SnSi2GeSe8 (P2)

SnSi2GeSe8 was built from SnGe3O8 (P2; itself made from GeO2 by substitution) by replacing 66.7% of the Ge by Si in an ordered pattern, then replacing O by Se.

How was it computed?
VASP relaxed the cell in PBEsol, with PBE PAW potentials (Si, Ge_d, Se, Sn_d), a 520 eV cutoff, Gaussian smearing of 0.02 eV. That geometry also served for the hybrid HSEsol (VASP) and SCAN (GPAW).

Computing times, on virtual CPUs of a shared server
Method | k-points | One run
PBEsol (VASP) | 5×4×4 | not given
SCAN (GPAW) | 5×4×4 | 28 min on 8 CPUs
HSEsol (VASP) | 3×2×2 | not given
One run is the wall time to compute the 12-atom cell from scratch, at fixed geometry with those k-points, plus any analysis of its bands, orbitals and charges, which differs between methods.

An atom moved by 1.6 Å as the cell relaxed, so its bonds may not be those that it was built with. The cell's proportions changed by 46% as it relaxed.

What does the calculation predict?
Property | Method and value
Band gap (eV) | PBEsol gives 1.18, HSEsol gives 2.13, SCAN gives 1.53
Formation energy (eV/atom) | PBEsol gives −0.297
Volume per atom (Å³) | PBEsol gives 29.76
Harmonic-mean electron mass (m_e) | PBEsol gives 0.427
Harmonic-mean hole mass (m_e) | PBEsol gives 1.50

In PBEsol the gap is nearly direct; the valence edge is mainly Se p. The machine-learned potential MACE-MPA-0 has no result, as it relaxes the crystal to another structure.

Where are the atoms?
The crystal is monoclinic (P2). Its primitive cell in POSCAR format:
SnSi2GeSe8
1.0
6.2 0 0.4781
0 9.4108 0
0.4651 0 6.1568
Se Si Ge Sn
8 2 1 1
Direct
0.7885 0.1252 0.7905
0.2787 0.3674 0.8111
0.7213 0.3674 0.1889
0.2115 0.1252 0.2095
0.7862 0.8721 0.2713
0.277 0.6352 0.2518
0.723 0.6352 0.7482
0.2138 0.8721 0.7287
0 0.9991 0
0.5 0.5002 0
0 0.9965 0.5
0.5 0.5045 0.5